Crystal record: CsRbIn2I6 (Cm)

CsRbIn2I6 was built from CsInBr3 (Imm2) by replacing 50% of the Cs by Rb in an ordered pattern, then replacing Br by I.

We optimised the atoms and lattice with plane-wave PBEsol in our DFT code, keeping the symmetry. We then ran the hybrid HSE06 (VASP) on the result. For comparison we relaxed it with the machine-learned potential PET-OMAD-S+D3(BJ).

Computing times, on virtual CPUs of a shared AMD EPYC server
Method | k-points | One run
PBEsol (our DFT code) | 5×5×5 | 2.9 min on 1 CPU
r2SCAN (our DFT code) | 5×5×5 | 2.7 min on 2 CPUs
TASK (VASP) | 5×5×5 | not given
HSE06 (VASP) | 3×3×3 | not given
DSH (VASP) | 3×3×3 | not given
PET-OMAD-S+D3(BJ) | n/a | under 1 s on 1 CPU
One run is the wall time to compute the 10-atom cell from scratch, at fixed geometry with those k-points, plus any analysis of its bands, orbitals and charges, which differs between methods. One run of DSH (VASP) leaves out the run for its permittivity.

Spin-orbit coupling is left out of the properties listed below, though the crystal holds I. The formation energy's elemental references include the I2 molecule.

The crystal is monoclinic (Cm). Its primitive cell in extended XYZ format, in Å:
10
Lattice="7.4953 4.8129 3.4376 -7.5896 -4.8129 3.6634 7.5896 -4.8129 -3.6634" pbc="T T T"
I 0.108 -7.047 0.204
I 0.108 -2.579 0.204
I 9.746 -2.714 -0.03
I -2.356 -2.17 3.667
I 2.156 -2.099 3.633
I 5.233 -2.643 0.004
In 7.52 -1.384 0.99
In 7.52 1.384 0.99
Rb -4.929 -4.813 3.306
Cs 4.841 -4.813 3.338

Property | Method and value
Band gap (eV) | PBEsol gives 2.24, HSE06 gives 3.11
Formation energy (eV/atom) | PBEsol gives −1.092, PET-OMAD-S+D3(BJ) gives −1.176
Volume per atom (Å³) | PBEsol gives 51.54, PET-OMAD-S+D3(BJ) gives 43.83
Bulk modulus (GPa) | PBEsol gives 4, PET-OMAD-S+D3(BJ) gives 9

In PBEsol the gap is direct; the valence edge is mainly I p; the conduction edge is mainly In s and I p. The hybrid DSH in the program VASP disagrees on the band gap, giving 4.39 eV.

At 0 K, PBEsol finds a vibration that is very soft or unstable, though r2SCAN in our DFT code finds no imaginary vibration at the zone centre.